Relaxed structures: TiNb

One point defect at a time was put into TiNb: Nb-on-Ti antisite (next to 6 Nb and 8 Ti); Nb vacancy (site 2 of 2); Ti-on-Nb antisite (site 2 of 2). The perfect cell has 32 atoms. Its lattice was held, and the atoms relaxed.

TiNb (I4/mmm), relaxed in r2SCAN:
{"group": "I4/mmm", "cell": {"a": 4.652, "c": 12.973}, "sites": [["Nb", "4c", 0, 0.5, 0], ["Nb", "4e", 0, 0, 0.3758], ["Ti", "4d", 0, 0.5, 0.25], ["Ti", "4e", 0, 0, 0.1195]]}

TiNb (I4/mmm), relaxed in PBEsol:
{"group": "I4/mmm", "cell": {"a": 4.6, "c": 12.845}, "sites": [["Nb", "4c", 0, 0.5, 0], ["Nb", "4e", 0, 0, 0.3747], ["Ti", "4d", 0, 0.5, 0.25], ["Ti", "4e", 0, 0, 0.1198]]}

TiNb (I4/mmm), relaxed in r2SCAN+D3(BJ):
{"group": "I4/mmm", "cell": {"a": 4.622, "c": 12.872}, "sites": [["Nb", "4c", 0, 0.5, 0], ["Nb", "4e", 0, 0, 0.3752], ["Ti", "4d", 0, 0.5, 0.25], ["Ti", "4e", 0, 0, 0.1198]]}

A neutral Nb-on-Ti antisite (next to 6 Nb and 8 Ti) in TiNb (I4/mmm), 32-atom cell, relaxed in r2SCAN (doubtful: the result may have an error that comes from the set-up or the analysis):
{"group": "I-42m", "cell": {"a": 6.579, "c": 25.947}, "sites": [["Nb", "2a", 0, 0, 0], ["Nb", "4e", 0, 0, 0.1282], ["Nb", "4e", 0, 0, 0.3759], ["Nb", "8h", 0, 0.5, 0.1244], ["Nb", "8i", 0.2464, 0.2464, 0.3125], ["Nb", "8i", 0.2469, 0.2469, 0.9377], ["Ti", "2b", 0, 0, 0.5], ["Ti", "4c", 0, 0.5, 0], ["Ti", "4d", 0, 0.5, 0.25], ["Ti", "4e", 0, 0, 0.2485], ["Ti", "8i", 0.2464, 0.2464, 0.6848], ["Ti", "8i", 0.2467, 0.2467, 0.065]]}

A neutral Nb-on-Ti antisite (next to 6 Nb and 8 Ti) in TiNb (I4/mmm), 32-atom cell, relaxed in PBEsol (doubtful: the result may have an error that comes from the set-up or the analysis):
{"group": "I-42m", "cell": {"a": 6.506, "c": 25.691}, "sites": [["Nb", "2a", 0, 0, 0], ["Nb", "4e", 0, 0, 0.1275], ["Nb", "4e", 0, 0, 0.3757], ["Nb", "8h", 0, 0.5, 0.1247], ["Nb", "8i", 0.2477, 0.2477, 0.312], ["Nb", "8i", 0.2477, 0.2477, 0.938], ["Ti", "2b", 0, 0, 0.5], ["Ti", "4c", 0, 0.5, 0], ["Ti", "4d", 0, 0.5, 0.25], ["Ti", "4e", 0, 0, 0.2492], ["Ti", "8i", 0.2475, 0.2475, 0.065], ["Ti", "8i", 0.248, 0.248, 0.685]]}

A neutral Nb-on-Ti antisite (next to 6 Nb and 8 Ti) in TiNb (I4/mmm), 32-atom cell, relaxed in r2SCAN+D3(BJ) (doubtful: the result may have an error that comes from the set-up or the analysis):
{"group": "I-42m", "cell": {"a": 6.536, "c": 25.743}, "sites": [["Nb", "2a", 0, 0, 0], ["Nb", "4e", 0, 0, 0.1281], ["Nb", "4e", 0, 0, 0.3758], ["Nb", "8h", 0, 0.5, 0.1245], ["Nb", "8i", 0.2468, 0.2468, 0.3121], ["Nb", "8i", 0.2473, 0.2473, 0.9379], ["Ti", "2b", 0, 0, 0.5], ["Ti", "4c", 0, 0.5, 0], ["Ti", "4d", 0, 0.5, 0.25], ["Ti", "4e", 0, 0, 0.2487], ["Ti", "8i", 0.247, 0.247, 0.6849], ["Ti", "8i", 0.2471, 0.2471, 0.065]]}

A neutral Nb vacancy (site 2 of 2) in TiNb (I4/mmm), 32-atom cell, relaxed in r2SCAN:
{"group": "I4mm", "cell": {"a": 6.579, "c": 25.947}, "sites": [["Nb", "2a", 0, 0, 0.4397], ["Nb", "2a", 0, 0, 0.567], ["Nb", "2a", 0, 0, 0.9328], ["Nb", "4b", 0, 0.5, 0.1839], ["Nb", "4b", 0, 0.5, 0.3102], ["Nb", "8c", 0.2451, 0.2451, 0.7493], ["Nb", "8c", 0.2462, 0.2462, 0.0027], ["Ti", "2a", 0, 0, 0.1962], ["Ti", "2a", 0, 0, 0.309], ["Ti", "2a", 0, 0, 0.6827], ["Ti", "2a", 0, 0, 0.8148], ["Ti", "4b", 0, 0.5, 0.0599], ["Ti", "4b", 0, 0.5, 0.4451], ["Ti", "8c", 0.2192, 0.2192, 0.1199], ["Ti", "8c", 0.2412, 0.2412, 0.3774]]}

A neutral Nb vacancy (site 2 of 2) in TiNb (I4/mmm), 32-atom cell, relaxed in PBEsol:
{"group": "I4mm", "cell": {"a": 6.506, "c": 25.691}, "sites": [["Nb", "2a", 0, 0, 0.4391], ["Nb", "2a", 0, 0, 0.5666], ["Nb", "2a", 0, 0, 0.9346], ["Nb", "4b", 0, 0.5, 0.184], ["Nb", "4b", 0, 0.5, 0.3107], ["Nb", "8c", 0.2454, 0.2454, 0.7492], ["Nb", "8c", 0.2476, 0.2476, 0.0024], ["Ti", "2a", 0, 0, 0.1961], ["Ti", "2a", 0, 0, 0.3102], ["Ti", "2a", 0, 0, 0.6832], ["Ti", "2a", 0, 0, 0.8128], ["Ti", "4b", 0, 0.5, 0.06], ["Ti", "4b", 0, 0.5, 0.4443], ["Ti", "8c", 0.22, 0.22, 0.1204], ["Ti", "8c", 0.244, 0.244, 0.3772]]}

A neutral Nb vacancy (site 2 of 2) in TiNb (I4/mmm), 32-atom cell, relaxed in r2SCAN+D3(BJ):
{"group": "I4mm", "cell": {"a": 6.536, "c": 25.743}, "sites": [["Nb", "2a", 0, 0, 0.4399], ["Nb", "2a", 0, 0, 0.5676], ["Nb", "2a", 0, 0, 0.9327], ["Nb", "4b", 0, 0.5, 0.1836], ["Nb", "4b", 0, 0.5, 0.3107], ["Nb", "8c", 0.2445, 0.2445, 0.0029], ["Nb", "8c", 0.245, 0.245, 0.7492], ["Ti", "2a", 0, 0, 0.1961], ["Ti", "2a", 0, 0, 0.3093], ["Ti", "2a", 0, 0, 0.6826], ["Ti", "2a", 0, 0, 0.8144], ["Ti", "4b", 0, 0.5, 0.0601], ["Ti", "4b", 0, 0.5, 0.4447], ["Ti", "8c", 0.2191, 0.2191, 0.1197], ["Ti", "8c", 0.2409, 0.2409, 0.3774]]}

A neutral Ti-on-Nb antisite (site 2 of 2) in TiNb (I4/mmm), 32-atom cell, relaxed in r2SCAN:
{"group": "I4mm", "cell": {"a": 6.579, "c": 25.947}, "sites": [["Nb", "2a", 0, 0, 0.4338], ["Nb", "2a", 0, 0, 0.5588], ["Nb", "2a", 0, 0, 0.9431], ["Nb", "4b", 0, 0.5, 0.1872], ["Nb", "4b", 0, 0.5, 0.3126], ["Nb", "8c", 0.2459, 0.2459, 0.2501], ["Nb", "8c", 0.248, 0.248, 0.4996], ["Ti", "2a", 0, 0, 0.0648], ["Ti", "2a", 0, 0, 0.1864], ["Ti", "2a", 0, 0, 0.3149], ["Ti", "2a", 0, 0, 0.6938], ["Ti", "2a", 0, 0, 0.8054], ["Ti", "4b", 0, 0.5, 0.0601], ["Ti", "4b", 0, 0.5, 0.4399], ["Ti", "8c", 0.236, 0.236, 0.6251], ["Ti", "8c", 0.2364, 0.2364, 0.8752]]}

A neutral Ti-on-Nb antisite (site 2 of 2) in TiNb (I4/mmm), 32-atom cell, relaxed in PBEsol:
{"group": "I4mm", "cell": {"a": 6.506, "c": 25.691}, "sites": [["Nb", "2a", 0, 0, 0.4348], ["Nb", "2a", 0, 0, 0.56], ["Nb", "2a", 0, 0, 0.9416], ["Nb", "4b", 0, 0.5, 0.1868], ["Nb", "4b", 0, 0.5, 0.3128], ["Nb", "8c", 0.2467, 0.2467, 0.2499], ["Nb", "8c", 0.2486, 0.2486, 0.4997], ["Ti", "2a", 0, 0, 0.0645], ["Ti", "2a", 0, 0, 0.1867], ["Ti", "2a", 0, 0, 0.3134], ["Ti", "2a", 0, 0, 0.693], ["Ti", "2a", 0, 0, 0.8068], ["Ti", "4b", 0, 0.5, 0.0601], ["Ti", "4b", 0, 0.5, 0.4399], ["Ti", "8c", 0.2385, 0.2385, 0.6252], ["Ti", "8c", 0.2407, 0.2407, 0.8751]]}

A neutral Ti-on-Nb antisite (site 2 of 2) in TiNb (I4/mmm), 32-atom cell, relaxed in r2SCAN+D3(BJ):
{"group": "I4mm", "cell": {"a": 6.536, "c": 25.743}, "sites": [["Nb", "2a", 0, 0, 0.4336], ["Nb", "2a", 0, 0, 0.5592], ["Nb", "2a", 0, 0, 0.9427], ["Nb", "4b", 0, 0.5, 0.1869], ["Nb", "4b", 0, 0.5, 0.3128], ["Nb", "8c", 0.2462, 0.2462, 0.25], ["Nb", "8c", 0.2482, 0.2482, 0.4996], ["Ti", "2a", 0, 0, 0.0652], ["Ti", "2a", 0, 0, 0.1862], ["Ti", "2a", 0, 0, 0.3147], ["Ti", "2a", 0, 0, 0.6934], ["Ti", "2a", 0, 0, 0.8058], ["Ti", "4b", 0, 0.5, 0.0602], ["Ti", "4b", 0, 0.5, 0.4398], ["Ti", "8c", 0.237, 0.237, 0.6251], ["Ti", "8c", 0.2375, 0.2375, 0.8752]]}
